Relaxed structures: Mg2La2Sb2N

Films of Mg2La2Sb2N were cut with (001) or (100) faces. Each has the bulk's composition, and bare surfaces. Indices refer to the conventional cell of the ordered crystal (I4/mmm). The in-plane lattice was held at the bulk's, and all atoms relaxed.

The (001) surface of Mg2La2Sb2N (I4/mmm), 8.0 Å film, relaxed in r2SCAN:
7
Lattice="4.5792 0 0 0 4.5792 0 0 0 17.8839" pbc="T T F"
La 2.29 2.29 6.572
Sb 0 0 6.834
Mg 2.29 0 8.942
Mg 0 2.29 8.942
N 2.29 2.29 8.942
Sb 0 0 11.05
La 2.29 2.29 11.312

The (001) surface of Mg2La2Sb2N (I4/mmm), 8.0 Å film, relaxed in PBEsol:
7
Lattice="4.5347 0 0 0 4.5347 0 0 0 17.8839" pbc="T T F"
La 2.267 2.267 6.588
Sb 0 0 6.842
Mg 2.267 0 8.942
Mg 0 2.267 8.942
N 2.267 2.267 8.942
Sb 0 0 11.042
La 2.267 2.267 11.296

The (100) surface of Mg2La2Sb2N (I4/mmm), 9.1 Å film, relaxed in r2SCAN:
28
Lattice="16.1282 0 0 0 4.5792 0 0 0 19.8017" pbc="T T F"
Mg 0 0 6.427
Sb 2.103 2.29 6.356
La 5.839 2.29 6.412
La 10.289 2.29 6.412
Sb 14.025 2.29 6.356
Mg 8.064 0 6.82
N 8.064 2.29 6.879
Mg 0 2.29 8.513
La 2.478 0 8.57
La 13.651 0 8.57
N 0 0 8.698
Sb 5.869 0 8.796
Sb 10.259 0 8.796
Mg 8.064 2.29 8.993
Mg 0 0 10.808
Sb 2.195 2.29 11.006
Sb 13.934 2.29 11.006
N 8.064 2.29 11.104
La 5.587 2.29 11.232
La 10.542 2.29 11.232
Mg 8.064 0 11.289
N 0 0 12.922
Mg 0 2.29 12.982
La 2.225 0 13.39
Sb 5.961 0 13.446
Sb 10.167 0 13.446
La 13.903 0 13.39
Mg 8.064 2.29 13.375

The (100) surface of Mg2La2Sb2N (I4/mmm), 9.1 Å film, relaxed in PBEsol:
28
Lattice="15.94 0 0 0 4.5347 0 0 0 19.8017" pbc="T T F"
Mg 0 0 6.447
Sb 2.098 2.267 6.387
Sb 13.842 2.267 6.387
La 5.677 2.267 6.492
La 10.263 2.267 6.492
Mg 7.97 0 6.818
N 7.97 2.267 6.774
Mg 0 2.267 8.546
La 2.441 0 8.622
La 13.499 0 8.622
N 0 0 8.727
Sb 5.806 0 8.812
Sb 10.134 0 8.812
Mg 7.97 2.267 8.948
Mg 0 0 10.853
Sb 2.164 2.267 10.99
Sb 13.776 2.267 10.99
N 7.97 2.267 11.074
La 5.529 2.267 11.18
La 10.411 2.267 11.18
Mg 7.97 0 11.256
N 0 0 13.028
Mg 0 2.267 12.984
La 2.293 0 13.31
La 13.647 0 13.31
Sb 5.872 0 13.415
Sb 10.068 0 13.415
Mg 7.97 2.267 13.355
